Relaxed structures: BP

The crystal structure of BP was changed from zinc blende to rocksalt, NiAs type or wurtzite. The composition was held, and the atoms and the lattice relaxed within each structure's symmetry.

BP (F-43m), relaxed in vdW-DF3-opt2 (Quantum ESPRESSO):
{"group": "F-43m", "cell": {"a": 4.541}, "sites": [["B", "4a", 0, 0, 0], ["P", "4c", 0.25, 0.25, 0.25]]}

BP (Fm-3m), relaxed in LDA (Quantum ESPRESSO):
{"group": "Fm-3m", "cell": {"a": 4.264}, "sites": [["B", "4a", 0, 0, 0], ["P", "4b", 0, 0, 0.5]]}

BP (Fm-3m), relaxed in vdW-DF3-opt2 (Quantum ESPRESSO):
{"group": "Fm-3m", "cell": {"a": 4.331}, "sites": [["B", "4a", 0, 0, 0], ["P", "4b", 0, 0, 0.5]]}

BP (P63/mmc), unstable to distortion according to a learned potential, relaxed in vdW-DF3-opt2 (Quantum ESPRESSO):
{"group": "P6_3/mmc", "cell": {"a": 3.062, "c": 5.13}, "sites": [["B", "2a", 0, 0, 0], ["P", "2c", "1/3", "2/3", 0.25]]}
